Relaxed structures: Ag6ZnSn

One point defect at a time was put into Ag6ZnSn: Sn-on-Zn antisite; Sn vacancy; Ag-on-Sn antisite. The perfect cell has 32 atoms. Its lattice was held, and the atoms relaxed.

A neutral Sn-on-Zn antisite in Ag6ZnSn (Pmm2), 32-atom cell, relaxed in PBEsol (VASP):
{"group": "Imm2", "cell": {"a": 9.348, "b": 11.654, "c": 10.024}, "sites": [["Ag", "4c", 0.2447, 0, 0.4183], ["Ag", "4c", 0.2492, 0.5, 0.42], ["Ag", "4d", 0, 0.1211, 0.8333], ["Ag", "4d", 0, 0.1211, 0.3327], ["Ag", "4d", 0, 0.244, 0.0866], ["Ag", "4d", 0, 0.2495, 0.5842], ["Ag", "4d", 0, 0.3755, 0.336], ["Ag", "4d", 0, 0.3781, 0.8249], ["Ag", "8e", 0.2448, 0.1229, 0.6671], ["Ag", "8e", 0.25, 0.3798, 0.665], ["Sn", "2b", 0, 0.5, 0.0847], ["Sn", "8e", 0.2492, 0.25, 0.9147], ["Zn", "2a", 0, 0, 0.0862], ["Zn", "2a", 0, 0, 0.5876], ["Zn", "2b", 0, 0.5, 0.5821]]}

A neutral Sn vacancy in Ag6ZnSn (Pmm2), 32-atom cell, relaxed in PBEsol (VASP):
{"group": "Imm2", "cell": {"a": 9.348, "b": 11.654, "c": 10.024}, "sites": [["Ag", "4c", 0.245, 0, 0.8327], ["Ag", "4c", 0.2493, 0, 0.3375], ["Ag", "4d", 0, 0.126, 0.9103], ["Ag", "4d", 0, 0.1265, 0.4184], ["Ag", "4d", 0, 0.2439, 0.6702], ["Ag", "4d", 0, 0.2499, 0.1697], ["Ag", "4d", 0, 0.3694, 0.9159], ["Ag", "4d", 0, 0.3698, 0.417], ["Ag", "8e", 0.2456, 0.126, 0.5833], ["Ag", "8e", 0.2496, 0.3703, 0.582], ["Sn", "2a", 0, 0, 0.1621], ["Sn", "2b", 0, 0.5, 0.1661], ["Sn", "2b", 0, 0.5, 0.6663], ["Zn", "8e", 0.248, 0.246, 0.834]]}

A neutral Ag-on-Sn antisite in Ag6ZnSn (Pmm2), 32-atom cell, relaxed in PBEsol (VASP):
{"group": "Imm2", "cell": {"a": 9.348, "b": 11.654, "c": 10.024}, "sites": [["Ag", "2a", 0, 0, 0.6632], ["Ag", "4c", 0.2478, 0, 0.8339], ["Ag", "4c", 0.2497, 0.5, 0.8373], ["Ag", "4d", 0, 0.127, 0.9117], ["Ag", "4d", 0, 0.1274, 0.4167], ["Ag", "4d", 0, 0.2473, 0.6705], ["Ag", "4d", 0, 0.2492, 0.1697], ["Ag", "4d", 0, 0.3695, 0.9168], ["Ag", "4d", 0, 0.3703, 0.4159], ["Ag", "8e", 0.2478, 0.1277, 0.5826], ["Ag", "8e", 0.2497, 0.3712, 0.5822], ["Sn", "2a", 0, 0, 0.1628], ["Sn", "2b", 0, 0.5, 0.1655], ["Sn", "2b", 0, 0.5, 0.666], ["Zn", "8e", 0.2496, 0.2475, 0.8346]]}
